Relaxed structures: WSi2

Biaxial strain was applied to WSi2 in the (0001) plane. Positive strain is tensile. The atoms and the rest of the lattice relaxed, so that the only stress is the imposed one.

WSi2 (P6222), +0.8% biaxial strain in the (0001) plane, relaxed in PBE (VASP):
{"group": "P6_222", "cell": {"a": 4.652, "c": 6.609}, "sites": [["Si", "6j", 0.1635, 0.3271, 0.5], ["W", "3d", 0, 0.5, "1/6"]]}

WSi2 (P6222), +1.6% biaxial strain in the (0001) plane, relaxed in PBE (VASP):
{"group": "P6_222", "cell": {"a": 4.689, "c": 6.574}, "sites": [["Si", "6j", 0.1634, 0.3269, 0.5], ["W", "3d", 0, 0.5, "1/6"]]}

WSi2 (P6222), +2.4% biaxial strain in the (0001) plane, relaxed in PBE (VASP):
{"group": "P6_222", "cell": {"a": 4.726, "c": 6.541}, "sites": [["Si", "6j", 0.1633, 0.3267, 0.5], ["W", "3d", 0, 0.5, "1/6"]]}

WSi2 (P6222), +2.4% biaxial strain in the (0001) plane, other dimensions held, relaxed in PBE (VASP):
{"group": "P6_222", "cell": {"a": 4.726, "c": 6.646}, "sites": [["Si", "6j", 0.1637, 0.3273, 0.5], ["W", "3d", 0, 0.5, "1/6"]]}
